Relaxed structures: IrIn2O6

Films of IrIn2O6 with (001) faces were cut to different thicknesses. Each has the bulk's composition, and bare surfaces. Indices refer to the conventional cell of the ordered crystal (Pnnm). The in-plane lattice was held at the bulk's, and all atoms relaxed.

IrIn2O6 (Pnnm), relaxed in r2SCAN+D3(BJ):
{"group": "Pnnm", "cell": {"a": 4.914, "b": 5.466, "c": 8.714}, "sites": [["In", "4e", 0, 0, 0.1922], ["Ir", "2c", 0, 0.5, 0], ["O", "4g", 0.1997, 0.1916, 0], ["O", "8h", 0.2142, 0.6537, 0.1549]]}

The (001) surface of IrIn2O6 (Pnnm), 8.7 Å film, relaxed in r2SCAN:
18
Lattice="4.9748 0 0 0 5.4716 0 0 0 20.728" pbc="T T F"
O 1.497 0.87 6.799
In 2.487 2.736 6.797
O 3.477 4.602 6.799
Ir 2.487 0 8.125
O 3.554 1.641 8.258
O 1.421 3.831 8.258
O 1.467 0.879 9.511
O 3.507 4.593 9.511
In 2.487 2.736 9.99
In 0 0 10.738
O 3.955 1.857 11.217
O 1.02 3.614 11.217
O 1.067 1.095 12.47
O 3.908 4.377 12.47
Ir 0 2.736 12.603
In 0 0 13.931
O 3.985 1.866 13.93
O 0.99 3.606 13.93

The (001) surface of IrIn2O6 (Pnnm), 8.7 Å film, relaxed in PBEsol:
18
Lattice="4.9884 0 0 0 5.4744 0 0 0 20.728" pbc="T T F"
O 1.499 0.861 6.805
In 2.494 2.737 6.795
O 3.489 4.614 6.805
Ir 2.494 0 8.127
O 3.562 1.63 8.26
O 1.426 3.845 8.26
O 1.474 0.879 9.512
O 3.514 4.596 9.512
In 2.494 2.737 9.991
In 0 0 10.737
O 3.968 1.859 11.216
O 1.02 3.616 11.216
O 1.068 1.107 12.468
O 3.921 4.367 12.468
Ir 0 2.737 12.601
In 0 0 13.933
O 3.993 1.876 13.923
O 0.995 3.598 13.923

The (001) surface of IrIn2O6 (Pnnm), 8.7 Å film, relaxed in r2SCAN+D3(BJ):
18
Lattice="4.9138 0 0 0 5.4663 0 0 0 20.728" pbc="T T F"
O 1.465 0.87 6.793
In 2.457 2.733 6.792
O 3.449 4.597 6.793
Ir 2.457 0 8.117
O 3.526 1.639 8.25
O 1.388 3.827 8.25
O 1.442 0.88 9.504
O 3.472 4.586 9.504
In 2.457 2.733 9.976
In 0 0 10.752
O 3.898 1.853 11.224
O 1.015 3.613 11.224
O 1.069 1.094 12.478
O 3.844 4.373 12.478
Ir 0 2.733 12.611
In 0 0 13.936
O 3.922 1.863 13.936
O 0.992 3.603 13.936

The (001) surface of IrIn2O6 (Pnnm), 13.1 Å film, relaxed in r2SCAN+D3(BJ):
27
Lattice="4.9138 0 0 0 5.4663 0 0 0 25.0789" pbc="T T F"
O 1.459 0.865 6.795
In 2.457 2.733 6.762
O 3.455 4.601 6.795
Ir 2.457 0 8.119
O 3.523 1.645 8.231
O 1.391 3.821 8.231
O 1.432 0.866 9.515
O 3.482 4.6 9.515
In 2.457 2.733 9.904
In 0 0 10.818
O 3.87 1.885 11.197
O 1.044 3.582 11.197
O 0.971 1.044 12.539
Ir 0 2.733 12.539
O 3.943 4.422 12.539
O 3.87 1.885 13.882
O 1.044 3.582 13.882
In 0 0 14.26
In 2.457 2.733 15.175
O 1.432 0.866 15.564
O 3.482 4.6 15.564
O 3.523 1.645 16.848
O 1.391 3.821 16.848
Ir 2.457 0 16.96
O 1.459 0.865 18.284
In 2.457 2.733 18.317
O 3.455 4.601 18.284

The (001) surface of IrIn2O6 (Pnnm), 17.4 Å film, relaxed in r2SCAN:
36
Lattice="4.9748 0 0 0 5.4716 0 0 0 29.4297" pbc="T T F"
O 1.492 0.867 6.803
In 2.487 2.736 6.771
O 3.483 4.605 6.803
Ir 2.487 0 8.128
O 3.551 1.647 8.243
O 1.424 3.825 8.243
O 1.459 0.866 9.524
O 3.516 4.605 9.524
In 2.487 2.736 9.924
In 0 0 10.799
O 3.925 1.892 11.203
O 1.05 3.58 11.203
O 0.97 1.045 12.528
Ir 0 2.736 12.547
O 4.005 4.427 12.528
O 3.919 1.899 13.899
O 1.056 3.572 13.899
In 0 0 14.21
In 2.487 2.736 15.22
O 1.431 0.836 15.531
O 3.543 4.635 15.531
Ir 2.487 0 16.882
O 3.458 1.691 16.901
O 1.517 3.781 16.901
O 1.437 0.844 18.227
O 3.538 4.627 18.227
In 2.487 2.736 18.631
In 0 0 19.505
O 3.946 1.87 19.906
O 1.028 3.602 19.906
O 1.063 1.089 21.187
O 3.911 4.383 21.187
Ir 0 2.736 21.302
O 3.979 1.869 22.627
O 0.996 3.602 22.627
In 0 0 22.658

The (001) surface of IrIn2O6 (Pnnm), 17.4 Å film, relaxed in PBEsol:
36
Lattice="4.9884 0 0 0 5.4744 0 0 0 29.4297" pbc="T T F"
O 1.493 0.856 6.811
In 2.494 2.737 6.771
O 3.496 4.619 6.811
Ir 2.494 0 8.131
O 3.559 1.635 8.246
O 1.43 3.84 8.246
O 1.466 0.866 9.525
O 3.522 4.608 9.525
In 2.494 2.737 9.929
In 0 0 10.797
O 3.938 1.892 11.202
O 1.05 3.583 11.202
O 0.968 1.057 12.529
Ir 0 2.737 12.548
O 4.02 4.417 12.529
O 3.933 1.899 13.899
O 1.056 3.575 13.899
In 0 0 14.215
In 2.494 2.737 15.214
O 1.439 0.838 15.531
O 3.55 4.636 15.531
Ir 2.494 0 16.881
O 3.462 1.68 16.9
O 1.526 3.795 16.9
O 1.444 0.846 18.227
O 3.544 4.629 18.227
In 2.494 2.737 18.633
In 0 0 19.5
O 3.961 1.871 19.904
O 1.028 3.603 19.904
O 1.064 1.103 21.184
O 3.924 4.372 21.184
Ir 0 2.737 21.299
O 3.987 1.881 22.619
O 1.002 3.593 22.619
In 0 0 22.659

The (001) surface of IrIn2O6 (Pnnm), 17.4 Å film, relaxed in r2SCAN+D3(BJ):
36
Lattice="4.9138 0 0 0 5.4663 0 0 0 29.4297" pbc="T T F"
O 1.46 0.866 6.793
In 2.457 2.733 6.763
O 3.454 4.601 6.793
Ir 2.457 0 8.116
O 3.524 1.644 8.231
O 1.39 3.822 8.231
O 1.433 0.867 9.512
O 3.481 4.599 9.512
In 2.457 2.733 9.907
In 0 0 10.807
O 3.868 1.885 11.202
O 1.046 3.581 11.202
O 0.977 1.046 12.526
Ir 0 2.733 12.546
O 3.937 4.42 12.526
O 3.862 1.893 13.894
O 1.052 3.573 13.894
In 0 0 14.198
In 2.457 2.733 15.232
O 1.405 0.84 15.535
O 3.509 4.627 15.535
Ir 2.457 0 16.884
O 3.434 1.687 16.904
O 1.48 3.779 16.904
O 1.411 0.848 18.228
O 3.502 4.618 18.228
In 2.457 2.733 18.623
In 0 0 19.523
O 3.89 1.866 19.918
O 1.024 3.601 19.918
O 1.067 1.089 21.199
O 3.847 4.378 21.199
Ir 0 2.733 21.313
O 3.916 1.867 22.637
O 0.997 3.599 22.637
In 0 0 22.667
